Crystal record: HfTi2Pd4Sb4 (Ama2)

HfTi2Pd4Sb4 was derived from HfTi2Pt4Sb4 (I-42m) by rearranging the Ti and Hf atoms into a pattern of space group Ama2, then replacing Pt by Pd.

VASP relaxed the cell in HSE06, with PBE PAW potentials (Ti_sv, Pd, Sb_GW, Hf_pv), a 450 eV cutoff, Gaussian smearing of 0.02 eV, 25% exact exchange screened at 0.2 1/Å, and energies, forces and stresses corrected to twice the k-points along each axis by r2SCAN's change. A copy was also relaxed with r2SCAN (VASP) and the machine-learned potential PET-OMat-S.

Computing times, on virtual CPUs of a shared Intel Xeon server
Method | k-points | One run
HSE06 (VASP) | 2×2×2 | not given
r2SCAN (VASP) | 3×3×3 | not given
MS2 (VASP) | 3×3×3 | not given
MN15-L (VASP) | 3×3×3 | not given
HSE12 (VASP) | 2×2×2 | not given
PET-OMat-S | n/a | under 1 s on 1 CPU
PBEsol+DMFT (w2dynamics) | 6×6×4 | 32 min on 16 CPUs
One run is the wall time to compute the 22-atom cell from scratch, at fixed geometry with those k-points, plus any analysis of its bands, orbitals and charges, which differs between methods. Semilocal runs correct the energies, forces and stresses of HSE06 (VASP) for a coarse k-mesh, and a single run's time leaves them out. DMFT's k-points and times are for primitive cells, which can have fewer atoms, and one run covers its bands and all the iterations of its loop.

Spin-orbit coupling is left out of the properties listed below, though the crystal holds Sb. The HSE06 k-mesh is coarse, which can put its gap about 0.05 eV off.

Orthorhombic, Ama2 (No. 40), with a = 8.770 Å, b = 8.767 Å, c = 12.206 Å
Ti 4a (0, 0, 0.5006), 4b (1/4, 0.249, 0.7499)
Hf 4a (0, 0, 0.9997)
Sb 4a (0, 0, 0.2519), 4a (0, 0, 0.7483), 4b (1/4, 0.252, 0.0130), 4b (1/4, 0.248, 0.4870)
Pd 4b (3/4, 0.014, 0.3795), 4b (1/4, 0.014, 0.8757), 8c (0.014, 0.247, 0.6222)

Property | HSE06 | r2SCAN | PET-OMat-S
Band gap (eV) | 0.93 | 0.72 | n/a
Formation energy (eV/atom) | −0.794 | −0.697 | −0.590
Volume per atom (Å³) | 21.33 | 21.63 | 22.09
Bulk modulus (GPa) | n/a | n/a | 101
Harmonic-mean electron mass (m_e) | n/a | 1.115 | n/a

In HSE06 the gap is nearly direct; the valence edge is mainly Sb p, Ti d, Pd p and Hf d. Dynamical mean-field theory (PBEsol+DMFT in w2dynamics; U = 5.1 eV and J = 0.7 eV on Pd d; U = 3.7 eV and J = 0.57 eV on Ti d; a static U of 2 eV on Sb p) describes the paramagnet at 600 K. Such results depend on U and J, and a gap is typically 0.6 eV off. The paramagnet is an insulator, whose states are 50% Ti and Pd d just below the gap and 82% just above. It has a gap of about 0.5 eV and no large unscreened d moment.

At 0 K, PET-OMat-S finds no imaginary vibration at the zone centre.